Computed properties of HfNb2Au9 (P-3m1)

HfNb2Au9 was derived from VRh3 (Pm-3m) by replacing Rh by Au, then replacing 66.7% of the V by Nb in an ordered pattern, then replacing V by Hf.

The geometry is from r2SCAN (our DFT code, 500 eV cutoff) under symmetry constraints. Values from the hybrid HSE06 (our DFT code), PBEsol (our DFT code) and the machine-learned potential MACE-MPA-0 follow a separate relaxation.

Computing times, on virtual CPUs of a shared Intel Xeon server
Method | k-points | One run
r2SCAN (our DFT code) | 6×6×5 | 2.8 min on 1 CPU
PBEsol (our DFT code) | 6×6×5 | 73 s on 1 CPU
TM (VASP) | 6×6×5 | not given
r2SCAN+D3(BJ)-ATM (our DFT code) | 6×6×5 | 2.3 min on 1 CPU
HSE06 (our DFT code) | 6×6×5 | 2.6 min on 12 CPUs
MACE-MPA-0 | n/a | under 1 s on 1 CPU
One run is the wall time to compute the 12-atom cell from scratch, at fixed geometry with those k-points, plus any analysis of its bands, orbitals and charges, which differs between methods.

HSE06 tends to make a metal's bands too wide and its moments too large, so a GGA is often nearer to measurement. The density of states is a broadened average over interpolated bands, and can be 20% or more from the value at the Fermi level itself. A review of the runs doubts the density of states, highest phonon at Γ and formation energy from r2SCAN (our DFT code), PBEsol (our DFT code), TM (VASP), r2SCAN+D3(BJ)-ATM (our DFT code) and HSE06 (our DFT code), as a missing or small moment may come from starting with too little spin, or none.

Property | r2SCAN | HSE06 | PBEsol | MACE-MPA-0
Formation energy (eV/atom) | 0.090 | 0.159 | 0.061 | 0.051
Volume per atom (Å³) | 18.04 | 18.05 | 17.59 | 18.44
Bulk modulus (GPa) | n/a | n/a | 174 | 148
Density of states within 0.4 eV of E_F (states/eV per atom) | 1.31 | 1.05 | 1.38 | n/a
Highest phonon at Γ (cm⁻¹) | 143 | 141 | 151 | 126

It has no band gap in r2SCAN, and the states at the Fermi level are mainly Nb d and Au d. It has none in HSE06 either.

At 0 K, r2SCAN finds it unstable, with imaginary vibration at the zone centre (down to 32i cm⁻¹). In r2SCAN it is unstable against its elements.

{"space_group": "P-3m1 (No. 164)", "abc_angstrom": [5.904, 5.904, 7.173], "angles": [90, 90, 120], "sites": [["Nb", "2d", 0.6667, 0.3333, 0.3341], ["Hf", "1a", 0, 0, 0], ["Au", "6i", 0.1668, 0.3336, 0.3353], ["Au", "3e", 0, 0.5, 0]]}